Tetragonal Ti2InAlC from first principles

Ti2InAlC was built from Sc2InAlC (P4/mmm) by replacing Sc by Ti.

The geometry is from r2SCAN (our DFT code, 500 eV cutoff) under symmetry constraints. Values from PBEsol (our DFT code) follow a separate relaxation.

Computing times, on virtual CPUs of a shared AMD EPYC server
Method | k-points | One run
r2SCAN (our DFT code) | 8×8×9 | 26 s on 1 CPU
PBEsol (our DFT code) | 8×8×9 | 19 s on 1 CPU
MS2 (GPAW) | 8×8×9 | not given
rMS-RPBEl (VASP) | 8×8×9 | not given
HSE06 (our DFT code) | 7×7×7 | 33 s on 2 CPUs
PBEsol+DMFT (w2dynamics) | 12×12×12 | not given
One run is the wall time to compute the 5-atom cell from scratch, at fixed geometry with those k-points, plus any analysis of its bands, orbitals and charges, which differs between methods. DMFT's k-points and times are for primitive cells, which can have fewer atoms, and one run covers its bands and all the iterations of its loop.

The formation energy's elemental references include diamond-cubic C. The plasma energy is the unscreened one, from the bands' slopes on the Fermi surface, which was sampled on a fine grid of its own, and not on the k-mesh. It is not the plasmon's energy, which is shifted by transitions between bands. Among metals that have been measured, Drude fits to optical data mostly come within 10% of such values for simple and noble metals. They are up to about 40% lower for transition metals and their compounds, and lower still for strongly correlated ones. The mean over directions is a root mean square. The resistivity is only the part that phonons cause in a perfect, ordered crystal, by the Boltzmann equation with harmonic phonons and no thermal expansion. In tests, half of 74 compounds measured 1.1 to 2 times r2SCAN's value, or 1.2 to 2.1 times PBEsol's, in part from their defects. A quarter measured more, carbides often several times as much, and a few about a third less than was computed. The mean over directions is the inverse of the mean conductivity, and is near a polycrystal's value.

Property | r2SCAN | PBEsol
Formation energy (eV/atom) | −0.419 | −0.376
Volume per atom (Å³) | 14.76 | 14.50
Resistivity from phonons at 300 K (mean over directions), in μΩ cm | 44.4 | 41.6
Drude plasma energy (mean over directions), in eV | 3.83 | 3.73

It has no band gap in r2SCAN, and the states at the Fermi level are mainly Ti d. It has none in HSE06 either. Dynamical mean-field theory (PBEsol+DMFT in w2dynamics; U = 3.7 eV and J = 0.57 eV on Ti d) describes the paramagnet at 600 K. Such results depend on U and J. The paramagnet is a Fermi liquid. It has a mass enhancement of 1.2 and no large unscreened d moment.

At 0 K, r2SCAN finds no imaginary vibration in a supercell of 135 atoms.

{"space_group": "P4/mmm (No. 123)", "abc_angstrom": [4.285, 4.285, 4.019], "angles": [90, 90, 90], "sites": [["C", "1d", 0.5, 0.5, 0.5], ["Al", "1c", 0.5, 0.5, 0], ["Ti", "2e", 0, 0.5, 0.5], ["In", "1a", 0, 0, 0]]}